Relaxed structures: Sc5Bi4Se

The outermost plane of Bi on both faces of a (001) film of Sc5Bi4Se was replaced by As, In or Sb. The film has 10 atoms in its cell. They relaxed, at the in-plane lattice that an earlier step gave it.

A (001) film of Sc5Bi4Se, about 15 Å thick (on the ordered crystal's own axes), relaxed in PBEsol (VASP):
10
Lattice="4.1353 0 0 0 4.1353 0 0 0 24.7948" pbc="T T F"
Bi 0 0 6.47
Sc 2.068 2.068 6.69
Bi 2.068 2.068 9.53
Sc 0 0 9.678
Se 0 0 12.397
Sc 2.068 2.068 12.397
Sc 0 0 15.117
Bi 2.068 2.068 15.264
Sc 2.068 2.068 18.105
Bi 0 0 18.325

A (001) film of Sc5Bi4Se, about 15 Å thick (on the ordered crystal's own axes), relaxed in optPBE-vdW (VASP):
10
Lattice="4.1353 0 0 0 4.1353 0 0 0 24.7948" pbc="T T F"
Bi 0 0 6.304
Sc 2.068 2.068 6.587
Bi 2.068 2.068 9.476
Sc 0 0 9.599
Se 0 0 12.397
Sc 2.068 2.068 12.397
Sc 0 0 15.196
Bi 2.068 2.068 15.319
Sc 2.068 2.068 18.208
Bi 0 0 18.491

A (001) film of Sc5Bi4Se, about 15 Å thick (on the ordered crystal's own axes), relaxed in r2SCAN (our DFT code):
10
Lattice="4.1353 0 0 0 4.1353 0 0 0 24.7948" pbc="T T F"
Bi 0 0 6.364
Sc 2.068 2.068 6.628
Bi 2.068 2.068 9.503
Sc 0 0 9.61
Se 0 0 12.397
Sc 2.068 2.068 12.397
Sc 0 0 15.185
Bi 2.068 2.068 15.292
Sc 2.068 2.068 18.167
Bi 0 0 18.431

A (001) film of Sc5Bi4Se, about 15 Å thick (on the ordered crystal's own axes), with As for the outermost Bi, relaxed in PBEsol (VASP):
10
Lattice="4.1353 0 0 0 4.1353 0 0 0 24.8461" pbc="T T F"
As 0 0 6.754
Sc 2.068 2.068 6.786
Sc 0 0 9.538
Bi 2.068 2.068 9.59
Se 0 0 12.423
Sc 2.068 2.068 12.423
Sc 0 0 15.308
Bi 2.068 2.068 15.256
As 0 0 18.092
Sc 2.068 2.068 18.06

A (001) film of Sc5Bi4Se, about 15 Å thick (on the ordered crystal's own axes), with As for the outermost Bi, relaxed in optPBE-vdW (VASP):
10
Lattice="4.1353 0 0 0 4.1353 0 0 0 24.8461" pbc="T T F"
As 0 0 6.592
Sc 2.068 2.068 6.665
Sc 0 0 9.394
Bi 2.068 2.068 9.531
Se 0 0 12.423
Sc 2.068 2.068 12.423
Bi 2.068 2.068 15.315
Sc 0 0 15.452
Sc 2.068 2.068 18.181
As 0 0 18.254

A (001) film of Sc5Bi4Se, about 15 Å thick (on the ordered crystal's own axes), with As for the outermost Bi, relaxed in r2SCAN (our DFT code):
10
Lattice="4.1353 0 0 0 4.1353 0 0 0 24.8461" pbc="T T F"
As 0 0 6.637
Sc 2.068 2.068 6.711
Sc 0 0 9.405
Bi 2.068 2.068 9.554
Se 0 0 12.423
Sc 2.068 2.068 12.423
Bi 2.068 2.068 15.292
Sc 0 0 15.441
Sc 2.068 2.068 18.135
As 0 0 18.209

A (001) film of Sc5Bi4Se, about 15 Å thick (on the ordered crystal's own axes), with In for the outermost Bi, relaxed in PBEsol (VASP):
10
Lattice="4.1353 0 0 0 4.1353 0 0 0 24.8461" pbc="T T F"
In 0 0 6.151
Sc 2.068 2.068 6.729
Bi 2.068 2.068 9.545
Sc 0 0 9.758
Se 0 0 12.423
Sc 2.068 2.068 12.423
Sc 0 0 15.088
Bi 2.068 2.068 15.301
Sc 2.068 2.068 18.117
In 0 0 18.695

A (001) film of Sc5Bi4Se, about 15 Å thick (on the ordered crystal's own axes), with In for the outermost Bi, relaxed in optPBE-vdW (VASP):
10
Lattice="4.1353 0 0 0 4.1353 0 0 0 24.8461" pbc="T T F"
In 0 0 5.876
Sc 2.068 2.068 6.605
Bi 2.068 2.068 9.473
Sc 0 0 9.717
Se 0 0 12.423
Sc 2.068 2.068 12.423
Sc 0 0 15.129
Bi 2.068 2.068 15.373
Sc 2.068 2.068 18.241
In 0 0 18.97

A (001) film of Sc5Bi4Se, about 15 Å thick (on the ordered crystal's own axes), with In for the outermost Bi, relaxed in r2SCAN (our DFT code):
10
Lattice="4.1353 0 0 0 4.1353 0 0 0 24.8461" pbc="T T F"
In 0 0 6.016
Sc 2.068 2.068 6.662
Bi 2.068 2.068 9.513
Sc 0 0 9.713
Se 0 0 12.423
Sc 2.068 2.068 12.423
Sc 0 0 15.133
Bi 2.068 2.068 15.333
Sc 2.068 2.068 18.184
In 0 0 18.83

A (001) film of Sc5Bi4Se, about 15 Å thick (on the ordered crystal's own axes), with Sb for the outermost Bi, relaxed in PBEsol (VASP):
10
Lattice="4.1353 0 0 0 4.1353 0 0 0 24.8461" pbc="T T F"
Sb 0 0 6.602
Sc 2.068 2.068 6.722
Bi 2.068 2.068 9.563
Sc 0 0 9.679
Se 0 0 12.423
Sc 2.068 2.068 12.423
Sc 0 0 15.167
Bi 2.068 2.068 15.283
Sc 2.068 2.068 18.124
Sb 0 0 18.244

A (001) film of Sc5Bi4Se, about 15 Å thick (on the ordered crystal's own axes), with Sb for the outermost Bi, relaxed in optPBE-vdW (VASP):
10
Lattice="4.1353 0 0 0 4.1353 0 0 0 24.8461" pbc="T T F"
Sb 0 0 6.451
Sc 2.068 2.068 6.616
Bi 2.068 2.068 9.508
Sc 0 0 9.594
Se 0 0 12.423
Sc 2.068 2.068 12.423
Sc 0 0 15.252
Bi 2.068 2.068 15.338
Sc 2.068 2.068 18.23
Sb 0 0 18.396

A (001) film of Sc5Bi4Se, about 15 Å thick (on the ordered crystal's own axes), with Sb for the outermost Bi, relaxed in r2SCAN (our DFT code):
10
Lattice="4.1353 0 0 0 4.1353 0 0 0 24.8461" pbc="T T F"
Sb 0 0 6.5
Sc 2.068 2.068 6.659
Bi 2.068 2.068 9.535
Sc 0 0 9.602
Se 0 0 12.423
Sc 2.068 2.068 12.423
Sc 0 0 15.244
Bi 2.068 2.068 15.311
Sc 2.068 2.068 18.187
Sb 0 0 18.346
